Relaxed structures: Y3Au2Al

One point defect at a time was put into Y3Au2Al: Al vacancy; Al-on-Au antisite; B interstitial. The perfect cell has 24 atoms. Its lattice was held, and the atoms relaxed.

Y3Au2Al (P4/mmm), relaxed in r2SCAN:
{"group": "P4/mmm", "cell": {"a": 3.579, "c": 10.887}, "sites": [["Al", "1d", 0.5, 0.5, 0.5], ["Au", "2h", 0.5, 0.5, 0.1717], ["Y", "1a", 0, 0, 0], ["Y", "2g", 0, 0, 0.3297]]}

A neutral Al vacancy in Y3Au2Al (P4/mmm), 24-atom cell, relaxed in r2SCAN:
{"group": "I4/mmm", "cell": {"a": 7.158, "c": 21.773}, "sites": [["Al", "2a", 0, 0, 0], ["Al", "4c", 0, 0.5, 0], ["Au", "4e", 0, 0, 0.1644], ["Au", "4e", 0, 0, 0.3342], ["Au", "8g", 0, 0.5, 0.1632], ["Y", "8f", 0.25, 0.25, 0.25], ["Y", "16m", 0.2468, 0.2468, 0.4158]]}

A neutral Al vacancy in Y3Au2Al (P4/mmm), 24-atom cell, relaxed in PBEsol:
{"group": "I4/mmm", "cell": {"a": 7.083, "c": 21.57}, "sites": [["Al", "2a", 0, 0, 0], ["Al", "4c", 0, 0.5, 0], ["Au", "4e", 0, 0, 0.1634], ["Au", "4e", 0, 0, 0.3328], ["Au", "8g", 0, 0.5, 0.1628], ["Y", "8f", 0.25, 0.25, 0.25], ["Y", "16m", 0.2463, 0.2463, 0.4164]]}

A neutral Al-on-Au antisite in Y3Au2Al (P4/mmm), 24-atom cell, relaxed in r2SCAN:
{"group": "I4mm", "cell": {"a": 7.158, "c": 21.773}, "sites": [["Al", "2a", 0, 0, 0.3272], ["Al", "2a", 0, 0, 0.5034], ["Al", "2a", 0, 0, 0.9963], ["Al", "4b", 0, 0.5, 0.4999], ["Au", "2a", 0, 0, 0.1807], ["Au", "2a", 0, 0, 0.6569], ["Au", "2a", 0, 0, 0.8414], ["Au", "4b", 0, 0.5, 0.1629], ["Au", "4b", 0, 0.5, 0.3362], ["Y", "8c", 0.2426, 0.2426, 0.7492], ["Y", "8c", 0.245, 0.245, 0.085], ["Y", "8c", 0.2468, 0.2468, 0.4148]]}

A neutral Al-on-Au antisite in Y3Au2Al (P4/mmm), 24-atom cell, relaxed in PBEsol:
{"group": "I4mm", "cell": {"a": 7.083, "c": 21.57}, "sites": [["Al", "2a", 0, 0, 0.327], ["Al", "2a", 0, 0, 0.5035], ["Al", "2a", 0, 0, 0.996], ["Al", "4b", 0, 0.5, 0.4999], ["Au", "2a", 0, 0, 0.1806], ["Au", "2a", 0, 0, 0.6563], ["Au", "2a", 0, 0, 0.8417], ["Au", "4b", 0, 0.5, 0.163], ["Au", "4b", 0, 0.5, 0.3363], ["Y", "8c", 0.242, 0.242, 0.7492], ["Y", "8c", 0.2447, 0.2447, 0.0851], ["Y", "8c", 0.2465, 0.2465, 0.4148]]}

A neutral B interstitial in Y3Au2Al (P4/mmm), 24-atom cell, relaxed in r2SCAN:
{"group": "Immm", "cell": {"a": 7.158, "b": 7.158, "c": 21.773}, "sites": [["Al", "4i", 0, 0, 0.2501], ["Al", "4j", 0, 0.5, 0.2469], ["Au", "4i", 0, 0, 0.0897], ["Au", "4i", 0, 0, 0.4101], ["Au", "4j", 0, 0.5, 0.098], ["Au", "4j", 0, 0.5, 0.4123], ["B", "2d", 0, 0.5, 0], ["Y", "8n", 0.2471, 0.2527, 0.5], ["Y", "16o", 0.2458, 0.2544, 0.3332]]}

A neutral B interstitial in Y3Au2Al (P4/mmm), 24-atom cell, relaxed in PBEsol:
{"group": "Immm", "cell": {"a": 7.083, "b": 7.083, "c": 21.57}, "sites": [["Al", "4i", 0, 0, 0.25], ["Al", "4j", 0, 0.5, 0.2457], ["Au", "4i", 0, 0, 0.0901], ["Au", "4i", 0, 0, 0.4099], ["Au", "4j", 0, 0.5, 0.0986], ["Au", "4j", 0, 0.5, 0.4134], ["B", "2d", 0, 0.5, 0], ["Y", "8n", 0.2478, 0.2521, 0.5], ["Y", "16o", 0.2448, 0.2552, 0.3333]]}
